Trigonal BiGaF6 from first principles

BiGaF6 was modelled from BiInF6 (R-3) by replacing In by Ga.

PBEsol: plane-wave DFT (our DFT code), gave the structure
HSE06: hybrid DFT (VASP), relaxed for itself
DD-r2SCANH+SOC: dielectric-dependent hybrid DFT (our DFT code), at the PBEsol geometry
PET-MAD-S 1.6: machine-learned potential, relaxed for itself

Computing times, on virtual CPUs of a shared AMD EPYC server
Method | k-points | One run
PBEsol (our DFT code) | 6×6×6 | 19 s on 1 CPU
r2SCAN (our DFT code) | 6×6×6 | 19 s on 1 CPU
DD-r2SCANH+SOC (our DFT code) | 3×3×3 | 2.6 min on 2 CPUs
HSE06 (VASP) | 3×3×3 | not given
PET-MAD-S 1.6 | n/a | under 1 s on 1 CPU
One run is the wall time to compute the 8-atom cell from scratch, at fixed geometry with those k-points, plus any analysis of its bands, orbitals and charges, which differs between methods. One run of DD-r2SCANH+SOC (our DFT code) leaves out the run for its permittivity. Semilocal runs correct the energies, forces and stresses of HSE06 (VASP) for a coarse k-mesh, and a single run's time leaves them out.

DD-r2SCANH is a dielectric-dependent global hybrid on r2SCAN, whose share of exact exchange is 1/ε∞. By the cell's electronic permittivity in r2SCAN, 1/ε∞ is 40.2%. The HSE06 k-mesh is coarse, which can put its gap about 0.05 eV off.

{"space_group": "R-3 (No. 148, hexagonal axes)", "abc_angstrom": [5.419, 5.419, 14.428], "angles": [90, 90, 120], "sites": [["F", "18f", 0.0354, 0.3941, 0.2429], ["Ga", "3b", 0, 0, 0.5], ["Bi", "3a", 0, 0, 0]]}

Ga has 6 F at 1.90 Å; Bi has 6 F at 2.27 Å.

Property | PBEsol | HSE06 | DD-r2SCANH+SOC | PET-MAD-S 1.6
Band gap (eV) | 4.76 | 6.25 | 8.00 | n/a
Formation energy (eV/atom) | −2.510 | −2.617 | n/a | −2.736
Volume per atom (Å³) | 15.29 | 16.36 | n/a | 14.40
Mean static permittivity | 9.6 | n/a | n/a | n/a
Bulk modulus (GPa) | 13 | n/a | n/a | 22
Harmonic-mean hole mass (m_e) | 1.98 | 1.45 | n/a | n/a

In PBEsol the gap is indirect; the valence edge is mainly F p and Bi s. In VASP, PBEsol gives a volume per atom of 14.94 Å³. LDA in the program GPAW has no result, as it relaxes the parent to another structure. SCAN+rVV10 in the program VASP has no result, as it relaxes the parent to another structure.

At 0 K, PBEsol finds no imaginary vibration at the zone centre, though PET-MAD-S 1.6 finds it unstable, with imaginary vibration in a supercell of 64 atoms (down to 43i cm⁻¹).